Computed properties of Rb2Na3Br5 (C2/m)

The starting structure is a calculated one from the Alexandria database (agm005592274).

The DFT code relaxed the cell in HSE06, with the DFT code's soft PAW datasets, plane waves to 420 eV, Gaussian smearing of 0.02 eV. A copy was also relaxed with r2SCAN, the machine-learned potential PET-OMat-S and r2SCAN+D3(BJ)-ATM.

Computing times, on virtual CPUs of a shared Intel Xeon server
Method | k-points | One run
HSE06 | 6×6×6 | 2.1 min on 8 CPUs
r2SCAN | 6×6×6 | 2.2 min on 2 CPUs
r2SCAN+D3(BJ)-ATM | 6×6×6 | 98 s on 1 CPU
HSE12s | 3×3×3 | 46 s on 2 CPUs
PET-OMat-S | n/a | under 1 s on 1 CPU
One run is the wall time to compute the 10-atom cell from scratch, at fixed geometry with those k-points, plus any analysis of its bands, orbitals and charges, which differs between methods.

The formation energy's elemental references include the Br2 molecule.

The crystal is monoclinic (C2/m). Its primitive cell in fractional coordinates:
a, b, c = 4.539, 8.239, 9.668 Å; α, β, γ = 78.33°, 103.58°, 105.99°
Na 0 0 0
Na 0.614 0.8537 0.3744
Na 0.386 0.1463 0.6256
Br 0.5 0.5 0.5
Br 0.8075 0.9271 0.688
Br 0.1925 0.0729 0.312
Br 0.585 0.2562 0.9138
Br 0.415 0.7438 0.0862
Rb 0.8275 0.422 0.233
Rb 0.1725 0.578 0.767

Rb has 7 Br at 3.45 to 3.57 Å.

At 0 K, PBEsol in a DFT program finds no imaginary vibration at the zone centre.

Property | HSE06 | r2SCAN | PET-OMat-S | r2SCAN+D3(BJ)-ATM
Band gap (eV) | 5.10 | 4.64 | n/a | 4.70
Formation energy (eV/atom) | −1.804 | −1.950 | −1.745 | −2.009
Volume per atom (Å³) | 33.42 | 32.66 | 34.16 | 31.91
Bulk modulus (GPa) | n/a | n/a | 14 | n/a
Harmonic-mean electron mass (m_e) | n/a | 0.366 | n/a | 0.363
Harmonic-mean hole mass (m_e) | n/a | 1.40 | n/a | 1.34
Shear modulus (GPa) | n/a | n/a | 8 | n/a

In HSE06 the gap is direct.